Relaxed structures: Li2TlGaSe4

The Li and Tl atoms of Li2TlGaSe4 were arranged in different patterns on the sites that they share. All patterns used one cell of 16 atoms with 6 of these sites, and the atoms and the lattice relaxed.

Li2TlGaSe4 (C2), relaxed in PBEsol (VASP):
{"group": "C2", "cell": {"a": 8.349, "b": 11.422, "c": 5.905, "beta": 134.98}, "sites": [["Ga", "2b", 0, 0.25, 0.5], ["Li", "2a", 0, 0.9998, 0], ["Li", "2b", 0, 0.7499, 0.5], ["Se", "4c", 0.2291, 0.1335, 0.981], ["Se", "4c", 0.2482, 0.8665, 0.4776], ["Tl", "2a", 0, 0.5001, 0]]}

Li2TlGaSe4 (Fmm2), relaxed in PBEsol (VASP):
{"group": "Fmm2", "cell": {"a": 8.147, "b": 8.151, "c": 11.868}, "sites": [["Ga", "4a", 0, 0, 0.7502], ["Li", "8b", 0.25, 0.25, 0], ["Se", "8c", 0, 0.2301, 0.8783], ["Se", "8d", 0.2298, 0, 0.6216], ["Tl", "4a", 0, 0, 0.2498]]}
